Relaxed structures: CaInCl3

In CaInCl3, a fraction x of the Cl atoms was replaced by I. Every composition used one cell of 10 atoms with 6 of these sites, and the atoms and the lattice relaxed.

CaInCl3 (Cmcm), relaxed in optB88-vdW (CP2K):
{"group": "Cmcm", "cell": {"a": 4.061, "b": 13.399, "c": 10.382}, "sites": [["Ca", "4a", 0, 0, 0], ["Cl", "4c", 0, 0.0621, 0.25], ["Cl", "8f", 0, 0.3657, 0.0424], ["In", "4c", 0, 0.2611, 0.75]]}

CaInCl3 (Cmcm), relaxed in vdW-DF-cx (SIESTA):
{"group": "Cmcm", "cell": {"a": 4.043, "b": 13.18, "c": 10.352}, "sites": [["Ca", "4a", 0, 0, 0], ["Cl", "4c", 0, 0.0622, 0.25], ["Cl", "8f", 0, 0.3639, 0.0419], ["In", "4c", 0, 0.2602, 0.75]]}

CaInICl2 (Cmc21), relaxed in PBEsol (our DFT code):
{"group": "Cmc2_1", "cell": {"a": 4.243, "b": 14.304, "c": 10.191}, "sites": [["Ca", "4a", 0, 0.0141, 0.5108], ["Cl", "4a", 0, 0.066, 0.2535], ["Cl", "4a", 0, 0.3716, 0.0444], ["I", "4a", 0, 0.3611, 0.4403], ["In", "4a", 0, 0.279, 0.7511]]}

CaInICl2 (Cmc21), relaxed in vdW-DF-cx (SIESTA):
{"group": "Cmc2_1", "cell": {"a": 4.257, "b": 14.311, "c": 10.272}, "sites": [["Ca", "4a", 0, 0.0169, 0.513], ["Cl", "4a", 0, 0.0652, 0.2544], ["Cl", "4a", 0, 0.367, 0.0482], ["I", "4a", 0, 0.3639, 0.4396], ["In", "4a", 0, 0.2764, 0.7447]]}

Ca2In2I3Cl3 (Cm), relaxed in PBEsol (our DFT code):
{"group": "Cm", "cell": {"a": 14.702, "b": 4.338, "c": 10.238, "beta": 90.27}, "sites": [["Ca", "2a", 0.4877, 0.5, 0.4931], ["Ca", "2a", 0.4989, 0.5, 0.9982], ["Cl", "2a", 0.0645, 0, 0.2487], ["Cl", "2a", 0.3792, 0, 0.4585], ["Cl", "2a", 0.433, 0.5, 0.7487], ["I", "2a", 0.1378, 0.5, 0.5562], ["I", "2a", 0.1414, 0.5, 0.941], ["I", "2a", 0.3589, 0, 0.0652], ["In", "2a", 0.2161, 0.5, 0.2514], ["In", "2a", 0.2824, 0, 0.7391]]}

Ca2In2I3Cl3 (Cm), relaxed in vdW-DF-cx (SIESTA):
{"group": "Cm", "cell": {"a": 14.738, "b": 4.357, "c": 10.317, "beta": 90.88}, "sites": [["Ca", "2a", 0.0009, 0, 0.9968], ["Ca", "2a", 0.4846, 0.5, 0.4892], ["Cl", "2a", 0.0645, 0, 0.249], ["Cl", "2a", 0.3737, 0, 0.4524], ["Cl", "2a", 0.4349, 0.5, 0.7462], ["I", "2a", 0.1342, 0.5, 0.5577], ["I", "2a", 0.144, 0.5, 0.9426], ["I", "2a", 0.3611, 0, 0.0649], ["In", "2a", 0.2197, 0.5, 0.2596], ["In", "2a", 0.2823, 0, 0.7416]]}

Ca2In2I5Cl (Amm2), relaxed in PBEsol (our DFT code):
{"group": "Amm2", "cell": {"a": 10.82, "b": 4.463, "c": 14.792}, "sites": [["Ca", "4c", 0.2295, 0, 0.0025], ["Cl", "2a", 0, 0, 0.0724], ["I", "2b", 0.5, 0, 0.9322], ["I", "4c", 0.1897, 0, 0.359], ["I", "4c", 0.2986, 0, 0.6388], ["In", "2a", 0, 0, 0.7264], ["In", "2b", 0.5, 0, 0.2682]]}

Ca2In2I5Cl (Amm2), relaxed in vdW-DF-cx (SIESTA):
{"group": "Amm2", "cell": {"a": 10.948, "b": 4.486, "c": 14.867}, "sites": [["Ca", "4c", 0.2294, 0, 0.0023], ["Cl", "2a", 0, 0, 0.0704], ["I", "2b", 0.5, 0, 0.9353], ["I", "4c", 0.1897, 0, 0.3588], ["I", "4c", 0.2989, 0, 0.6391], ["In", "2a", 0, 0, 0.7252], ["In", "2b", 0.5, 0, 0.2687]]}

CaInI3 (Cmcm), relaxed in vdW-DF-cx (SIESTA):
{"group": "Cmcm", "cell": {"a": 4.508, "b": 14.757, "c": 11.549}, "sites": [["Ca", "4a", 0, 0, 0], ["I", "4c", 0, 0.0729, 0.25], ["I", "8f", 0, 0.359, 0.0518], ["In", "4c", 0, 0.2562, 0.75]]}
